Relaxed structures: HfCrFeAl

Films of HfCrFeAl with (110) faces were cut to different thicknesses. Each has the bulk's composition, and bare surfaces. The in-plane lattice was held at the bulk's, and all atoms relaxed.

The (110) surface of HfCrFeAl (F-43m), 4.3 Å film, spin-polarized, relaxed in PBEsol (our DFT code):
8
Lattice="6.0814 0 0 0 4.3002 0 0 0 15.1502" pbc="T T F"
Hf 2.97 2.15 6.305
Al 0.078 2.15 6.547
Cr 4.779 0 6.602
Fe 1.295 0 6.898
Fe 4.336 2.15 8.252
Cr 1.738 2.15 8.548
Al 3.119 0 8.603
Hf 6.011 0 8.845

The (110) surface of HfCrFeAl (F-43m), 4.3 Å film, spin-polarized, relaxed in r2SCAN (VASP) (doubtful):
8
Lattice="6.1645 0 0 0 4.359 0 0 0 15.1502" pbc="T T F"
Cr 4.801 0 6.368
Hf 2.997 2.179 6.384
Fe 1.386 0 6.728
Al 0.063 2.179 6.698
Fe 4.468 2.179 8.422
Al 3.145 0 8.452
Hf 6.079 0 8.766
Cr 1.719 2.179 8.782

The (110) surface of HfCrFeAl (F-43m), 6.5 Å film, spin-polarized, relaxed in PBEsol (our DFT code):
12
Lattice="6.0814 0 0 0 4.3002 0 0 0 17.3003" pbc="T T F"
Cr 4.633 0 6.449
Al 0.031 2.15 6.528
Hf 3.008 2.15 6.48
Fe 1.482 0 6.67
Al 3.067 0 8.65
Hf 6.038 0 8.65
Cr 1.559 2.15 8.65
Fe 4.477 2.15 8.65
Fe 1.482 0 10.63
Al 0.031 2.15 10.772
Hf 3.008 2.15 10.82
Cr 4.633 0 10.851

The (110) surface of HfCrFeAl (F-43m), 8.6 Å film, spin-polarized, relaxed in PBEsol (our DFT code):
16
Lattice="6.0814 0 0 0 4.3002 0 0 0 19.4505" pbc="T T F"
Cr 4.681 0 6.486
Al 0.035 2.15 6.482
Hf 3.032 2.15 6.476
Fe 1.441 0 6.719
Al 3.054 0 8.646
Cr 1.524 2.15 8.572
Fe 4.504 2.15 8.577
Hf 6.054 0 8.721
Hf 3.013 2.15 10.73
Al 0.013 2.15 10.805
Fe 1.464 0 10.873
Cr 4.565 0 10.878
Fe 4.482 2.15 12.731
Al 3.075 0 12.969
Hf 6.073 0 12.975
Cr 1.64 2.15 12.964

The (110) surface of HfCrFeAl (F-43m), 8.6 Å film, spin-polarized, relaxed in r2SCAN (VASP) (doubtful):
16
Lattice="6.1645 0 0 0 4.359 0 0 0 19.4505" pbc="T T F"
Cr 4.738 0 6.351
Al 0.021 2.179 6.506
Hf 3.098 2.179 6.459
Fe 1.485 0 6.566
Al 3.089 0 8.609
Cr 1.541 2.179 8.606
Fe 4.567 2.179 8.594
Hf 6.12 0 8.654
Cr 4.623 0 10.844
Al 0.006 2.179 10.841
Hf 3.037 2.179 10.797
Fe 1.484 0 10.856
Al 3.103 0 12.944
Fe 4.567 2.179 12.885
Hf 0.016 0 12.992
Cr 1.656 2.179 13.099
